Relaxed structures: WFePd6

One point defect at a time was put into WFePd6: Pd-on-Fe antisite; Pd vacancy (next to 4 Fe and 8 Pd); W vacancy. The perfect cell has 32 atoms. Its lattice was held, and the atoms relaxed.

A neutral Pd-on-Fe antisite in WFePd6 (P4/mmm), 32-atom cell, spin-polarized, relaxed in r2SCAN:
{"group": "I4/mmm", "cell": {"a": 7.79, "c": 15.456}, "sites": [["Fe", "2a", 0, 0, 0], ["Fe", "4c", 0, 0.5, 0], ["Pd", "2b", 0, 0, 0.5], ["Pd", "8f", 0.25, 0.25, 0.25], ["Pd", "8h", 0.243, 0.243, 0], ["Pd", "16n", 0, 0.2475, 0.1283], ["Pd", "16n", 0, 0.2543, 0.3726], ["W", "4d", 0, 0.5, 0.25], ["W", "4e", 0, 0, 0.2537]]}

A neutral Pd-on-Fe antisite in WFePd6 (P4/mmm), 32-atom cell, spin-polarized, relaxed in PBEsol:
{"group": "I4/mmm", "cell": {"a": 7.728, "c": 15.368}, "sites": [["Fe", "2a", 0, 0, 0], ["Fe", "4c", 0, 0.5, 0], ["Pd", "2b", 0, 0, 0.5], ["Pd", "8f", 0.25, 0.25, 0.25], ["Pd", "8h", 0.2452, 0.2452, 0], ["Pd", "16n", 0, 0.2481, 0.1271], ["Pd", "16n", 0, 0.2538, 0.3727], ["W", "4d", 0, 0.5, 0.25], ["W", "4e", 0, 0, 0.2522]]}

A neutral Pd vacancy (next to 4 Fe and 8 Pd) in WFePd6 (P4/mmm), 32-atom cell, spin-polarized, relaxed in r2SCAN:
{"group": "I4/mmm", "cell": {"a": 7.79, "c": 15.456}, "sites": [["Fe", "8h", 0.2475, 0.2475, 0], ["Pd", "2b", 0, 0, 0.5], ["Pd", "4c", 0, 0.5, 0], ["Pd", "4d", 0, 0.5, 0.25], ["Pd", "4e", 0, 0, 0.2487], ["Pd", "16n", 0, 0.2474, 0.1253], ["Pd", "16n", 0, 0.2491, 0.3731], ["W", "8f", 0.25, 0.25, 0.25]]}

A neutral Pd vacancy (next to 4 Fe and 8 Pd) in WFePd6 (P4/mmm), 32-atom cell, spin-polarized, relaxed in PBEsol:
{"group": "I4/mmm", "cell": {"a": 7.728, "c": 15.368}, "sites": [["Fe", "8h", 0.247, 0.247, 0], ["Pd", "2b", 0, 0, 0.5], ["Pd", "4c", 0, 0.5, 0], ["Pd", "4d", 0, 0.5, 0.25], ["Pd", "4e", 0, 0, 0.2485], ["Pd", "16n", 0, 0.2484, 0.1242], ["Pd", "16n", 0, 0.2497, 0.3739], ["W", "8f", 0.25, 0.25, 0.25]]}

A neutral W vacancy in WFePd6 (P4/mmm), 32-atom cell, spin-polarized, relaxed in r2SCAN:
{"group": "I4/mmm", "cell": {"a": 7.79, "c": 15.456}, "sites": [["Fe", "4d", 0, 0.5, 0.25], ["Fe", "4e", 0, 0, 0.2462], ["Pd", "8f", 0.25, 0.25, 0.25], ["Pd", "8h", 0.2481, 0.2481, 0.5], ["Pd", "16n", 0, 0.2483, 0.3767], ["Pd", "16n", 0, 0.2547, 0.1243], ["W", "2b", 0, 0, 0.5], ["W", "4c", 0, 0.5, 0]]}

A neutral W vacancy in WFePd6 (P4/mmm), 32-atom cell, spin-polarized, relaxed in PBEsol:
{"group": "I4/mmm", "cell": {"a": 7.728, "c": 15.368}, "sites": [["Fe", "4d", 0, 0.5, 0.25], ["Fe", "4e", 0, 0, 0.2461], ["Pd", "8f", 0.25, 0.25, 0.25], ["Pd", "8h", 0.2487, 0.2487, 0.5], ["Pd", "16n", 0, 0.2486, 0.3762], ["Pd", "16n", 0, 0.2537, 0.1247], ["W", "2b", 0, 0, 0.5], ["W", "4c", 0, 0.5, 0]]}
